Crystal record: Mg2CrBiO6 (Cmcm)

The starting structure is that of Mg2BiVO6 (Cmcm), with V replaced by Cr.

VASP relaxed the atoms and the lattice in PBE+U, with PBE PAW potentials (O, Mg, Cr_pv, Bi), a 520 eV cutoff, Gaussian smearing of 0.05 eV, U = 3.7 eV on Cr d and 4×4×4 k-points along the computed cell's own vectors. r2SCAN was run once at that geometry, with no U, from the same starting spins. Its potential for Cr has the 3p shell in the core. The spins are collinear and spin–orbit coupling is left out, so no moment has an orbital part. An atom's moment is the part within a sphere round it, so the atoms' moments needn't add up to the cell's. In a test, such moments on V to Ni lay typically 0.2 to 0.4 μB from measured ordered moments. In a test, a search of spin orders like the one below ended with antiparallel spins for three in four known antiferromagnets, and with parallel ones for seven in eight ferromagnets.

Computing times, on virtual CPUs of a shared Intel Xeon server
Method | k-points | Work | Runs | Total CPU time
PBE+U (VASP) | 4×4×4 | 1 cell of 20 atoms, relaxed | 5 | 63 min
r2SCAN (VASP) | 4×4×4 | 1 cell of 20 atoms, fixed geometry | 1 | 31 min
A total includes any relaxation, mostly from another method's geometry, and further runs for band edges, spin states, other properties or references, whose cells and meshes can differ.

The PBE+U formation energy is against the pure elements, each relaxed by the same method but with no U on Cr. It includes the fitted corrections of Wang et al. (2021) that the Materials Project uses: −0.687 eV for each O and −1.999 eV for each Cr. In a test on known compounds, such values lay typically 0.05 eV per atom from measured enthalpies, and over 0.18 in one case of ten. It doesn't show whether the crystal is stable against other compounds.

The crystal is orthorhombic (Cmcm). Its 20-atom cell in extended XYZ format, in Å:
20
Lattice="4.0088 -6.2735 0 4.0088 6.2735 0 0 0 5.4612" pbc="T T T"
O 5.367 3.492 1.365
O 2.651 -3.492 4.096
O 5.367 -3.492 4.096
O 2.651 3.492 1.365
O 4.009 -1.462 2.682
O 4.009 1.462 5.413
O 4.009 1.462 2.779
O 4.009 -1.462 0.048
O 1.366 0 0
O 6.651 0 2.731
O 1.366 0 2.731
O 6.651 0 0
Mg 2.453 -1.127 1.365
Mg 5.564 1.127 4.096
Mg 5.564 -1.127 1.365
Mg 2.453 1.127 4.096
Cr 4.009 2.48 1.365
Cr 4.009 -2.48 4.096
Bi 4.009 5.125 4.096
Bi 4.009 -5.125 1.365

Spin moments in μB, in the same order of atoms:
PBE+U: −0.01 −0.01 −0.01 −0.01 −0.02 −0.02 −0.02 −0.02 0.00 0.00 0.00 0.00 0.00 0.00 0.00 0.00 1.02 1.02 0.00 0.00
r2SCAN: 0.00 0.00 0.00 0.00 −0.02 −0.02 −0.02 −0.02 0.00 0.00 0.00 0.00 0.00 0.00 0.00 0.00 0.98 0.98 0.00 0.00

Property | Method and value
Net spin moment of the 20-atom cell | PBE+U gives 2.00 μB, r2SCAN gives 2.00 μB
Formation energy | PBE+U gives −2.284 eV/atom
Volume | PBE+U gives 13.73 Å³ per atom

In PBE+U the state given has parallel spins, and a gap at the computed k-points. Its spins started with sizes of 4 μB on Cr. The crystal was first relaxed from a start with parallel spins, and one other pattern of signs was then tried at that geometry. The first state is the one given. The other had antiparallel spins that cancel, and lay 2 meV per atom of Cr above it. So small a difference leaves the true order open. The relaxation kept the symmetry of the atoms and their starting spins. Any distortions of under 0.02 Å were then averaged out.